Relaxed structures: CsNdS2

Biaxial strain was applied to CsNdS2 in the (0001) plane. Positive strain is tensile. The atoms and the rest of the lattice relaxed, so that the only stress is the imposed one.

CsNdS2 (P63/mmc), spin-polarized, relaxed in PBEsol (VASP):
{"group": "P6_3/mmc", "cell": {"a": 4.16, "c": 15.794}, "sites": [["Cs", "2c", "1/3", "2/3", 0.25], ["Nd", "2a", 0, 0, 0], ["S", "4f", "1/3", "2/3", 0.5923]]}

CsNdS2 (P63/mmc), spin-polarized, relaxed in PBEsol+U (our DFT code):
{"group": "P6_3/mmc", "cell": {"a": 4.177, "c": 15.846}, "sites": [["Cs", "2c", "1/3", "2/3", 0.25], ["Nd", "2a", 0, 0, 0], ["S", "4f", "1/3", "2/3", 0.594]]}

CsNdS2 (P63/mmc), spin-polarized, relaxed in r2SCAN (our DFT code):
{"group": "P6_3/mmc", "cell": {"a": 4.234, "c": 16.074}, "sites": [["Cs", "2c", "1/3", "2/3", 0.25], ["Nd", "2a", 0, 0, 0], ["S", "4f", "1/3", "2/3", 0.5921]]}

CsNdS2 (P63/mmc), -3% biaxial strain in the (0001) plane, spin-polarized, relaxed in PBEsol (VASP):
{"group": "P6_3/mmc", "cell": {"a": 4.035, "c": 16.104}, "sites": [["Cs", "2c", "1/3", "2/3", 0.25], ["Nd", "2a", 0, 0, 0], ["S", "4f", "1/3", "2/3", 0.5942]]}

CsNdS2 (P63/mmc), -3% biaxial strain in the (0001) plane, spin-polarized, relaxed in PBEsol+U (our DFT code):
{"group": "P6_3/mmc", "cell": {"a": 4.052, "c": 16.146}, "sites": [["Cs", "2c", "1/3", "2/3", 0.25], ["Nd", "2a", 0, 0, 0], ["S", "4f", "1/3", "2/3", 0.5958]]}

CsNdS2 (P63/mmc), -3% biaxial strain in the (0001) plane, spin-polarized, relaxed in r2SCAN (our DFT code):
{"group": "P6_3/mmc", "cell": {"a": 4.107, "c": 16.371}, "sites": [["Cs", "2c", "1/3", "2/3", 0.25], ["Nd", "2a", 0, 0, 0], ["S", "4f", "1/3", "2/3", 0.5938]]}

CsNdS2 (P63/mmc), -1.5% biaxial strain in the (0001) plane, spin-polarized, relaxed in PBEsol (VASP):
{"group": "P6_3/mmc", "cell": {"a": 4.097, "c": 15.95}, "sites": [["Cs", "2c", "1/3", "2/3", 0.25], ["Nd", "2a", 0, 0, 0], ["S", "4f", "1/3", "2/3", 0.5932]]}

CsNdS2 (P63/mmc), -1.5% biaxial strain in the (0001) plane, spin-polarized, relaxed in PBEsol+U (our DFT code):
{"group": "P6_3/mmc", "cell": {"a": 4.115, "c": 15.996}, "sites": [["Cs", "2c", "1/3", "2/3", 0.25], ["Nd", "2a", 0, 0, 0], ["S", "4f", "1/3", "2/3", 0.5949]]}

CsNdS2 (P63/mmc), -1.5% biaxial strain in the (0001) plane, spin-polarized, relaxed in r2SCAN (our DFT code):
{"group": "P6_3/mmc", "cell": {"a": 4.171, "c": 16.223}, "sites": [["Cs", "2c", "1/3", "2/3", 0.25], ["Nd", "2a", 0, 0, 0], ["S", "4f", "1/3", "2/3", 0.5929]]}

CsNdS2 (P63/mmc), +1.5% biaxial strain in the (0001) plane, spin-polarized, relaxed in PBEsol (VASP):
{"group": "P6_3/mmc", "cell": {"a": 4.222, "c": 15.636}, "sites": [["Cs", "2c", "1/3", "2/3", 0.25], ["Nd", "2a", 0, 0, 0], ["S", "4f", "1/3", "2/3", 0.5915]]}

CsNdS2 (P63/mmc), +1.5% biaxial strain in the (0001) plane, spin-polarized, relaxed in r2SCAN (our DFT code):
{"group": "P6_3/mmc", "cell": {"a": 4.298, "c": 15.923}, "sites": [["Cs", "2c", "1/3", "2/3", 0.25], ["Nd", "2a", 0, 0, 0], ["S", "4f", "1/3", "2/3", 0.5913]]}

CsNdS2 (P63/mmc), +1.5% biaxial strain in the (0001) plane, spin-polarized, relaxed in HSE06 (our DFT code):
{"group": "P6_3/mmc", "cell": {"a": 4.299, "c": 15.883}, "sites": [["Cs", "2c", "1/3", "2/3", 0.25], ["Nd", "2a", 0, 0, 0], ["S", "4f", "1/3", "2/3", 0.5912]]}

CsNdS2 (P63/mmc), +3% biaxial strain in the (0001) plane, spin-polarized, relaxed in PBEsol (VASP):
{"group": "P6_3/mmc", "cell": {"a": 4.285, "c": 15.477}, "sites": [["Cs", "2c", "1/3", "2/3", 0.25], ["Nd", "2a", 0, 0, 0], ["S", "4f", "1/3", "2/3", 0.5906]]}

CsNdS2 (P63/mmc), +3% biaxial strain in the (0001) plane, spin-polarized, relaxed in r2SCAN (our DFT code):
{"group": "P6_3/mmc", "cell": {"a": 4.361, "c": 15.771}, "sites": [["Cs", "2c", "1/3", "2/3", 0.25], ["Nd", "2a", 0, 0, 0], ["S", "4f", "1/3", "2/3", 0.5904]]}

CsNdS2 (P63/mmc), +3% biaxial strain in the (0001) plane, other dimensions held, spin-polarized, relaxed in PBEsol (VASP):
{"group": "P6_3/mmc", "cell": {"a": 4.285, "c": 15.793}, "sites": [["Cs", "2c", "1/3", "2/3", 0.25], ["Nd", "2a", 0, 0, 0], ["S", "4f", "1/3", "2/3", 0.59]]}

CsNdS2 (P63/mmc), +3% biaxial strain in the (0001) plane, other dimensions held, spin-polarized, relaxed in r2SCAN (our DFT code):
{"group": "P6_3/mmc", "cell": {"a": 4.361, "c": 16.073}, "sites": [["Cs", "2c", "1/3", "2/3", 0.25], ["Nd", "2a", 0, 0, 0], ["S", "4f", "1/3", "2/3", 0.5898]]}

CsNdS2 (P63/mmc), +3% biaxial strain in the (0001) plane, other dimensions held, spin-polarized, relaxed in HSE06 (our DFT code):
{"group": "P6_3/mmc", "cell": {"a": 4.363, "c": 16.031}, "sites": [["Cs", "2c", "1/3", "2/3", 0.25], ["Nd", "2a", 0, 0, 0], ["S", "4f", "1/3", "2/3", 0.5896]]}
